Relaxed structures: HgZnS2

One point defect at a time was put into HgZnS2: S vacancy (site 4 of 6); Hg-on-Zn antisite (site 1 of 3). The perfect cell has 36 atoms. Its lattice was held, and the atoms relaxed.

A neutral S vacancy (site 4 of 6) in HgZnS2 (Cm), 36-atom cell, relaxed in PBE:
35
Lattice="-7.4692 -6.0164 0.0129 7.4692 -6.0164 -0.0129 -2.5949 0 9.3424" pbc="T T T"
Hg 4.087 -8.022 0.296
Hg -3.301 -5.954 0.333
Hg 4.168 -4.074 0.32
Hg 0.498 -2.005 1.133
Hg 0.38 -9.39 1.537
Hg 0.38 -6.654 1.537
S -7.172 -5.822 2.615
S 0.297 -4.205 2.603
S -3.165 -10.079 3.023
S -3.165 -5.965 3.023
S -2.946 -2.005 3.053
Zn 5.642 -5.976 3.647
Zn -1.827 -4.052 3.66
Zn -2.506 -8.022 3.825
Zn -5.311 -5.951 4.102
Zn 2.158 -4.076 4.089
Zn 2.769 -8.022 4.519
S -5.384 -8.022 5.374
S 2.101 -6.032 5.501
S -5.368 -3.995 5.514
S -1.64 -8.022 5.939
S -9.077 -6 5.992
S -1.607 -4.028 5.979
Hg -0.175 -2.005 6.662
Hg -0.22 -10.011 6.774
Hg -0.22 -6.033 6.774
Zn -3.724 -8.022 7.127
Zn 3.829 -5.954 7.179
Zn -3.64 -4.074 7.191
S -3.756 -2.005 8.439
S -3.72 -9.989 8.454
S -3.72 -6.055 8.454
S -7.344 -8.022 9.208
S 0.001 -6.019 9.287
S -7.468 -4.008 9.3

A neutral Hg-on-Zn antisite (site 1 of 3) in HgZnS2 (Cm), 36-atom cell, relaxed in PBE:
36
Lattice="-7.4692 -6.0164 0.0129 7.4692 -6.0164 -0.0129 -2.5949 0 9.3424" pbc="T T T"
Hg 4.035 -8.055 0.61
Hg -3.349 -6.016 0.571
Hg 4.035 -3.977 0.61
Hg 0.482 -10.007 1.126
Hg 0.49 -6.016 1.096
Hg 0.482 -2.026 1.126
S 0.281 -8.011 2.725
S -7.155 -6.016 2.713
S 0.281 -4.021 2.725
S -3.085 -10.032 3.146
S -3.084 -6.016 3.121
S -3.085 -2.001 3.146
Zn -1.899 -8.019 3.704
Zn 5.6 -6.016 3.655
Zn -1.899 -4.014 3.704
Zn 2.208 -8.026 4.136
Zn 2.208 -4.007 4.136
Zn -5.25 -6.016 4.159
S 1.998 -6.016 5.367
S -5.327 -8.026 5.46
S -5.327 -4.007 5.46
S -1.649 -8.039 6.02
S -8.96 -6.016 5.962
S -1.649 -3.994 6.02
Hg -0.116 -9.997 6.628
Hg -0.218 -6.016 6.635
Hg -0.116 -2.036 6.628
Zn -3.69 -7.988 7.179
Hg 3.776 -6.016 7.233
Zn -3.69 -4.045 7.179
S -3.818 -6.016 8.478
S -3.861 -9.867 8.587
S -3.861 -2.165 8.587
S -7.384 -7.995 9.189
S 0.122 -6.016 9.177
S -7.384 -4.037 9.189
